PtCu4 (I4/mmm)

The starting structure is that of Cu (Fm-3m), with 1/5 of the Cu replaced by Pt in one ordered arrangement.

Method
Our DFT code relaxed the cell in r2SCAN, with our DFT code's soft PAW datasets, plane waves to 500 eV, Gaussian smearing of 0.1 eV. That geometry also served for the hybrid HSE06 (our DFT code). A copy was also relaxed with PBEsol (our DFT code) and the machine-learned potential SevenNet-l3i5.

Computing times, on virtual CPUs of a shared AMD EPYC server
Method | k-points | One run
r2SCAN (our DFT code) | 13×13×13 | 65 s on 1 CPU
r2SCAN (VASP) | 13×13×13 | not given
PBEsol (our DFT code) | 13×13×13 | 38 s on 1 CPU
r2SCAN+SOC (our DFT code) | 13×13×13 | 96 s on 2 CPUs
HSE06 (our DFT code) | 12×12×12 | 36 s on 16 CPUs
SevenNet-l3i5 | n/a | under 1 s on 1 CPU
One run is the wall time to compute the 5-atom cell from scratch, at fixed geometry with those k-points, plus any analysis of its bands, orbitals and charges, which differs between methods.

HSE06 tends to make a metal's bands too wide and its moments too large, so a GGA is often nearer to measurement. The density of states is a broadened average over interpolated bands, and can be 20% or more from the value at the Fermi level itself.

Structure
data_PtCu4
_symmetry_space_group_name_H-M 'I4/mmm'
_symmetry_Int_Tables_number 139
_cell_length_a 2.788
_cell_length_b 2.788
_cell_length_c 15.76
_cell_angle_alpha 90
_cell_angle_beta 90
_cell_angle_gamma 90
loop_
_atom_site_label
_atom_site_fract_x
_atom_site_fract_y
_atom_site_fract_z
Cu1 0 0 0.2031
Cu2 0 0 0.3911
Pt1 0 0 0

Properties
Property | Method and value
Formation energy (eV/atom) | r2SCAN gives −0.071, PBEsol gives −0.053, SevenNet-l3i5 gives −0.066
Volume per atom (Å³) | r2SCAN gives 12.25, PBEsol gives 12.12, SevenNet-l3i5 gives 12.69
Bulk modulus (GPa) | PBEsol gives 185, SevenNet-l3i5 gives 163
Density of states at E_F (states/eV per atom) | r2SCAN gives 0.31, HSE06 gives 0.24, PBEsol gives 0.35
Highest phonon at Γ (cm⁻¹) | PBEsol gives 252, SevenNet-l3i5 gives 259

It has no band gap in r2SCAN. It has none in HSE06 either. The force field MEAM has no result, as it relaxes the parent to another structure.

Stability
At 0 K, PBEsol finds no imaginary vibration at the zone centre.